Relaxed structures: GdYBr6

In a sheet of GdYBr6, every Y atom was replaced by La or Lu. Each began in the structure of GdYBr6, and the atoms and the in-plane lattice relaxed within its symmetry.

A sheet of GdLaBr6, spin-polarized, relaxed in PBE (VASP):
8
Lattice="7.5849 -0.0082 0 -3.7853 6.5728 0 0 0 16.3199" pbc="T T F"
Br 3.376 0.869 6.513
Br -0.928 3.211 6.513
Br 3.252 5.767 6.513
Gd 5.69 1.089 8.16
La -1.89 5.476 8.16
Br 0.419 0.872 9.807
Br 4.728 3.205 9.807
Br 0.553 5.77 9.807

A sheet of GdLuBr6, spin-polarized, relaxed in PBE (VASP):
8
Lattice="7.2184 -0.0078 0 -3.6024 6.2552 0 0 0 16.2219" pbc="T T F"
Br 3.075 0.807 6.506
Br -0.832 3.185 6.506
Br 3.181 5.379 6.506
Gd 5.415 1.036 8.111
Lu -1.799 5.211 8.111
Br 0.536 0.809 9.715
Br 4.448 3.179 9.715
Br 0.44 5.382 9.715

A sheet of GdLaBr6, held on the lattice of GdYBr6, spin-polarized, relaxed in PBE (VASP):
8
Lattice="7.3066 -0.0079 0 -3.6464 6.3316 0 0 0 16.2442" pbc="T T F"
Br 3.193 0.944 6.454
Br -0.772 3.09 6.454
Br 3.069 5.451 6.454
Gd 5.481 1.049 8.122
La -1.821 5.275 8.122
Br 0.462 0.947 9.79
Br 4.432 3.084 9.79
Br 0.596 5.454 9.79
